Crystal record: WNi2 (Immm)

This crystal was modelled from MoNi2 (Immm) by replacing Mo by W.

How was it computed?
The geometry is from r2SCAN (500 eV cutoff) under symmetry constraints. Values from PBEsol follow a separate relaxation.

Computing times, on virtual CPUs of a shared AMD EPYC server
Method | k-points | One run
r2SCAN | 14×14×14 | 49 s on 1 CPU
PBEsol | 14×14×14 | 33 s on 1 CPU
r2SCAN+rVV10 | 14×14×14 | 28 s on 1 CPU
HSE06 | 11×11×11 | 36 s on 4 CPUs
PBEsol+DMFT (w2dynamics) | 16×16×16 | not given
One run is the wall time to compute the 3-atom cell from scratch, at fixed geometry with those k-points, plus any analysis of its bands, orbitals and charges, which differs between methods. DMFT's k-points and times are for primitive cells, which can have fewer atoms, and one run covers its bands and all the iterations of its loop.

The properties listed below are for a state with no moment on Ni. The plasma energy is the unscreened one, from the bands' slopes on the Fermi surface, which was sampled on a fine grid of its own, and not on the k-mesh. It is not the plasmon's energy, which is shifted by transitions between bands. Among metals that have been measured, Drude fits to optical data mostly come within 10% of such values for simple and noble metals. They are up to about 40% lower for transition metals and their compounds, and lower still for strongly correlated ones. The mean over directions is a root mean square. Spin-orbit coupling can matter with W: in tests on metals with 5d elements, it lowered the plasma energy by 5% typically and 17% at most. The resistivity is only the part that phonons cause in a perfect, ordered crystal, by the Boltzmann equation with harmonic phonons and no thermal expansion. In tests, half of 74 compounds measured 1.1 to 2 times r2SCAN's value, or 1.2 to 2.1 times PBEsol's, in part from their defects. A quarter measured more, carbides often several times as much, and a few about a third less than was computed. Spin-orbit coupling is left out, and can matter with W: in tests with Ta, W, Re, Ir and Pt, leaving it out put the resistivity 4 to 36% low. The mean over directions is the inverse of the mean conductivity, and is near a polycrystal's value.

What does the calculation predict?
Formation energy (eV/atom): r2SCAN gives −0.036, PBEsol gives −0.108
Volume per atom (Å³): r2SCAN gives 12.11, PBEsol gives 12.01
Resistivity from phonons at 300 K (mean over directions), in μΩ cm: r2SCAN gives 15.2, PBEsol gives 15.2
Drude plasma energy (mean over directions), in eV: r2SCAN gives 5.29, PBEsol gives 5.22

It has no band gap in r2SCAN, and the states at the Fermi level are mainly Ni d and W d. It has none in HSE06 either. The force field EAM has no result, as it relaxes the crystal to another structure. Dynamical mean-field theory (PBEsol+DMFT in w2dynamics; U = 8.5 eV and J = 0.93 eV on Ni d) describes the paramagnet at 600 K. Such results depend on U and J. The paramagnet is a Fermi liquid. It has a mass enhancement of 1.2 and no large unscreened d moment.

What is known of its stability?
At 0 K, r2SCAN finds no imaginary vibration in a supercell of 375 atoms.

Where are the atoms?
Orthorhombic, Immm (No. 71), with a = 2.632 Å, b = 3.609 Å, c = 7.650 Å
Ni 4i (0, 0, 0.331)
W 2a (0, 0, 0)